Relaxed structures: Sn3MgO4

Sheets with different numbers of (001) layers were taken from layered Sn3MgO4, stacked as in the bulk. Indices refer to the conventional cell of the ordered crystal (Amm2). Each sheet stands free in vacuum, and its atoms and in-plane lattice relaxed.

A sheet of Sn3MgO4 (Amm2), 1 layer, relaxed in PBE+D3(BJ) (VASP):
8
Lattice="7.6432 0 0 0 3.8921 0 0 0 15.3658" pbc="T T F"
Sn 2.022 1.946 6.491
Sn 5.621 1.946 6.491
O 0 1.946 7.503
O 1.971 0 7.652
O 5.672 0 7.652
O 3.822 1.946 7.799
Mg 0 0 7.956
Sn 3.822 0 8.898

A sheet of Sn3MgO4 (Amm2), 2 layers, relaxed in PBE+D3(BJ) (VASP):
16
Lattice="7.5395 0 0 0 3.9288 0 0 0 20.0668" pbc="T T F"
Sn 1.959 1.964 6.49
Sn 5.58 1.964 6.49
O 1.948 0 7.621
O 5.591 0 7.621
O 0 1.964 7.556
O 3.77 1.964 7.804
Mg 0 0 8.078
Sn 3.77 0 8.842
Sn 1.753 1.964 11.201
Sn 5.786 1.964 11.201
O 3.77 1.964 12.199
O 1.798 0 12.318
O 5.741 0 12.318
Mg 3.77 0 12.551
O 0 1.964 12.573
Sn 0 0 13.625
